Monoclinic In5GaAs2PSb3 from first principles

In5GaAs2PSb3 was derived from In5GaAs3Sb3 (Pm; itself made from InAs by substitution) by replacing 33.3% of the As by P in an ordered pattern.

Method
Structure relaxed by PBEsol in the program VASP. Relaxed separately: the machine-learned potential PET-MAD-S 1.6.

Computing times, on virtual CPUs of a shared server
Method | k-points | One run
PBEsol (VASP) | 3×6×2 | 5.1 min on 1 CPU
r2SCAN+rVV10 (VASP) | 3×6×2 | 5.4 min on 4 CPUs
HSE06 (VASP) | 2×3×1 | 6.3 min on 2 CPUs
PET-MAD-S 1.6 | n/a | under 1 s on 1 CPU
One run is the wall time to compute the 12-atom cell from scratch, at fixed geometry with those k-points, plus any analysis of its bands, orbitals and charges, which differs between methods.

The formation energy's elemental references include orthorhombic P.

Properties
Property | PBEsol | PET-MAD-S 1.6
Formation energy (eV/atom) | −0.108 | −0.269
Volume per atom (Å³) | 29.86 | 30.07
Bulk modulus (GPa) | n/a | 51

It has no band gap in PBEsol.

Stability
At 0 K, PET-MAD-S 1.6 finds no imaginary vibration in a supercell of 24 atoms.

Structure
Monoclinic, Pm (No. 6), with a = 7.618 Å, b = 4.373 Å, c = 10.756 Å, β = 90.1°
Ga 1b (0.825, 1/2, 0.5870)
P 1a (0.999, 0, 0.0033)
As 1a (0.682, 0, 0.6585), 1a (0.329, 0, 0.3334)
In 1a (0.689, 0, 0.9070), 1a (0.346, 0, 0.5803), 1a (0.006, 0, 0.2426), 1b (0.148, 1/2, 0.9266), 1b (0.489, 1/2, 0.2549)
Sb 1b (0.502, 1/2, 0.9963), 1b (0.153, 1/2, 0.6673), 1b (0.831, 1/2, 0.3429)

Ga has 2 As at 2.56 and 2 Sb at 2.63 to 2.64 Å.